Relaxed structures: InI3

In InI3, every I atom was replaced by Cl or Br. Each began in the structure of InI3, and the atoms and the lattice relaxed within its symmetry.

InI3 (P21/c), relaxed in rev-vdW-DF2 (Quantum ESPRESSO):
{"group": "P2_1/c", "cell": {"a": 9.878, "b": 6.06, "c": 12.188, "beta": 107.52}, "sites": [["I", "4e", 0.0006, 0.7434, 0.6246], ["I", "4e", 0.3365, 0.2185, 0.7227], ["I", "4e", 0.3412, 0.7254, 0.9438], ["In", "4e", 0.2082, 0.0017, 0.0508]]}

InI3 (P21/c), relaxed in LDA (CP2K):
{"group": "P2_1/c", "cell": {"a": 9.625, "b": 5.869, "c": 11.871, "beta": 107.33}, "sites": [["I", "4e", 0.0009, 0.748, 0.6266], ["I", "4e", 0.3374, 0.2096, 0.7253], ["I", "4e", 0.3446, 0.7204, 0.9412], ["In", "4e", 0.209, 0.0026, 0.0507]]}

InCl3 (P21/c), relaxed in rev-vdW-DF2 (Quantum ESPRESSO):
{"group": "P2_1/c", "cell": {"a": 8.457, "b": 5.306, "c": 10.752, "beta": 108.13}, "sites": [["Cl", "4e", 0.0017, 0.7299, 0.6182], ["Cl", "4e", 0.3362, 0.2066, 0.7235], ["Cl", "4e", 0.3461, 0.7239, 0.9463], ["In", "4e", 0.226, 0.0057, 0.0559]]}

InBr3 (P21/c), relaxed in rev-vdW-DF2 (Quantum ESPRESSO):
{"group": "P2_1/c", "cell": {"a": 9.131, "b": 5.586, "c": 11.356, "beta": 107.61}, "sites": [["Br", "4e", 0.0007, 0.7372, 0.6214], ["Br", "4e", 0.3358, 0.2148, 0.7223], ["Br", "4e", 0.3422, 0.7237, 0.9448], ["In", "4e", 0.2152, 0.0026, 0.0526]]}

InBr3 (P21/c), relaxed in r2SCAN+D3(BJ) (VASP):
{"group": "P2_1/c", "cell": {"a": 9.044, "b": 5.615, "c": 11.34, "beta": 107.78}, "sites": [["Br", "4e", 0.0011, 0.734, 0.6202], ["Br", "4e", 0.3358, 0.2167, 0.7212], ["Br", "4e", 0.3428, 0.7268, 0.9464], ["In", "4e", 0.2162, 0.0035, 0.0527]]}

InBr3 (P21/c), relaxed in LDA (CP2K):
{"group": "P2_1/c", "cell": {"a": 8.802, "b": 5.395, "c": 11.039, "beta": 107.76}, "sites": [["Br", "4e", 0.0014, 0.742, 0.6237], ["Br", "4e", 0.3384, 0.2015, 0.7269], ["Br", "4e", 0.3477, 0.7167, 0.9426], ["In", "4e", 0.2195, 0.0046, 0.0538]]}
